Relaxed structures: MgLa2IrO6

The outermost plane of O on both faces of a (010) film of MgLa2IrO6 was replaced by S or Se. The film has 30 atoms in its cell. They relaxed, at the in-plane lattice that an earlier step gave it.

A (010) film of MgLa2IrO6, about 8 Å thick, spin-polarized, relaxed in PBEsol:
30
Lattice="5.5331 0.0002 0 -0.0115 7.8606 0 0 0 21.0085" pbc="T T F"
O 1.738 3.75 6.706
O 2.015 0.051 6.822
O 5.162 1.953 7.537
La 2.688 5.877 7.605
Mg 0.2 0.043 7.7
Ir 0.086 3.847 7.689
O 0.323 5.858 7.806
La 2.759 1.877 7.903
O 3.961 4.157 8.841
O 3.963 7.545 8.881
O 1.137 0.314 9.43
O 1.034 3.686 9.386
La 5.483 5.909 10.241
Ir 2.767 0 10.504
O 3.14 1.965 10.54
Mg 2.761 3.93 10.504
O 2.382 5.895 10.469
La 0.038 1.952 10.767
O 4.487 4.175 11.623
O 4.385 7.546 11.578
O 1.559 0.315 12.127
O 1.56 3.704 12.167
La 2.763 5.984 13.106
O 5.198 2.003 13.203
Ir 5.435 4.014 13.319
Mg 5.322 7.818 13.308
La 2.834 1.984 13.403
O 0.36 5.908 13.471
O 3.506 7.81 14.186
O 3.784 4.111 14.303

A (010) film of MgLa2IrO6, about 8 Å thick, with Se for the outermost O, spin-polarized, relaxed in PBEsol:
30
Lattice="5.5331 0.0002 0 -0.0115 7.8606 0 0 0 20.5921" pbc="T T F"
Se 1.49 0.72 5.447
Se 1.127 3.201 5.441
Ir 5.522 3.794 7.356
Mg 5.504 0.043 7.518
La 2.631 5.737 7.517
O 0.364 5.879 7.521
O 4.967 1.93 7.732
La 2.701 1.954 7.951
O 3.747 7.499 8.506
O 3.941 4.241 8.666
O 1.133 0.31 9.122
O 1.109 3.639 9.14
La 5.466 5.872 10.044
O 2.337 5.877 10.16
Ir 2.767 0 10.296
Mg 2.761 3.93 10.296
O 3.184 1.983 10.432
La 0.055 1.989 10.548
O 4.412 4.221 11.452
O 4.389 7.551 11.47
O 1.58 3.62 11.926
O 1.774 0.362 12.086
La 2.82 5.907 12.641
O 0.555 5.931 12.86
O 5.158 1.982 13.071
La 2.89 2.124 13.075
Mg 0.018 7.817 13.074
Ir 0 4.066 13.236
Se 4.032 7.141 15.145
Se 4.395 4.66 15.151
